Relaxed structures: Nb3ZrO8

Biaxial strain was applied to Nb3ZrO8 in the (010) plane. Positive strain is tensile. The atoms and the rest of the lattice relaxed, so that the only stress is the imposed one.

Nb3ZrO8 (Cmmm), +1.2% biaxial strain in the (010) plane, relaxed in r2SCAN (VASP):
{"group": "Cmmm", "cell": {"a": 7.166, "b": 9.911, "c": 3.583}, "sites": [["Nb", "2b", 0, 0.5, 0], ["Nb", "4f", 0.25, 0.25, 0.5], ["O", "4j", 0, 0.1282, 0.5], ["O", "4j", 0, 0.3755, 0.5], ["O", "8p", 0.2452, 0.3733, 0], ["Zr", "2a", 0, 0, 0]]}

Nb3ZrO8 (Cmmm), +1.2% biaxial strain in the (010) plane, relaxed in PBEsol (Quantum ESPRESSO):
{"group": "Cmmm", "cell": {"a": 7.129, "b": 9.856, "c": 3.563}, "sites": [["Nb", "2b", 0, 0.5, 0], ["Nb", "4f", 0.25, 0.25, 0.5], ["O", "4j", 0, 0.1285, 0.5], ["O", "4j", 0, 0.3753, 0.5], ["O", "8p", 0.2449, 0.3731, 0], ["Zr", "2a", 0, 0, 0]]}

Nb3ZrO8 (Cmmm), +2.4% biaxial strain in the (010) plane, relaxed in r2SCAN (VASP):
{"group": "Cmmm", "cell": {"a": 7.251, "b": 9.83, "c": 3.625}, "sites": [["Nb", "2b", 0, 0.5, 0], ["Nb", "4f", 0.25, 0.25, 0.5], ["O", "4j", 0, 0.1286, 0.5], ["O", "4j", 0, 0.3755, 0.5], ["O", "8p", 0.2453, 0.3731, 0], ["Zr", "2a", 0, 0, 0]]}

Nb3ZrO8 (Cmmm), +2.4% biaxial strain in the (010) plane, relaxed in PBEsol (Quantum ESPRESSO):
{"group": "Cmmm", "cell": {"a": 7.213, "b": 9.771, "c": 3.606}, "sites": [["Nb", "2b", 0, 0.5, 0], ["Nb", "4f", 0.25, 0.25, 0.5], ["O", "4j", 0, 0.1288, 0.5], ["O", "4j", 0, 0.3754, 0.5], ["O", "8p", 0.245, 0.373, 0], ["Zr", "2a", 0, 0, 0]]}

Nb3ZrO8 (Cmmm), +3.6% biaxial strain in the (010) plane, relaxed in r2SCAN (VASP):
{"group": "Cmmm", "cell": {"a": 7.336, "b": 9.764, "c": 3.668}, "sites": [["Nb", "2b", 0, 0.5, 0], ["Nb", "4f", 0.25, 0.25, 0.5], ["O", "4j", 0, 0.1289, 0.5], ["O", "4j", 0, 0.3756, 0.5], ["O", "8p", 0.2453, 0.373, 0], ["Zr", "2a", 0, 0, 0]]}

Nb3ZrO8 (Cmmm), +3.6% biaxial strain in the (010) plane, relaxed in PBEsol (Quantum ESPRESSO):
{"group": "Cmmm", "cell": {"a": 7.298, "b": 9.701, "c": 3.648}, "sites": [["Nb", "2b", 0, 0.5, 0], ["Nb", "4f", 0.25, 0.25, 0.5], ["O", "4j", 0, 0.1291, 0.5], ["O", "4j", 0, 0.3755, 0.5], ["O", "8p", 0.2449, 0.3729, 0], ["Zr", "2a", 0, 0, 0]]}

Nb3ZrO8 (Cmmm), +3.6% biaxial strain in the (010) plane, other dimensions held, relaxed in r2SCAN (VASP):
{"group": "Cmmm", "cell": {"a": 7.336, "b": 9.993, "c": 3.668}, "sites": [["Nb", "2b", 0, 0.5, 0], ["Nb", "4f", 0.25, 0.25, 0.5], ["O", "4j", 0, 0.1284, 0.5], ["O", "4j", 0, 0.3756, 0.5], ["O", "8p", 0.2452, 0.3732, 0], ["Zr", "2a", 0, 0, 0]]}

Nb3ZrO8 (Cmmm), +3.6% biaxial strain in the (010) plane, other dimensions held, relaxed in PBEsol (Quantum ESPRESSO):
{"group": "Cmmm", "cell": {"a": 7.298, "b": 9.943, "c": 3.648}, "sites": [["Nb", "2b", 0, 0.5, 0], ["Nb", "4f", 0.25, 0.25, 0.5], ["O", "4j", 0, 0.1287, 0.5], ["O", "4j", 0, 0.3755, 0.5], ["O", "8p", 0.2449, 0.373, 0], ["Zr", "2a", 0, 0, 0]]}
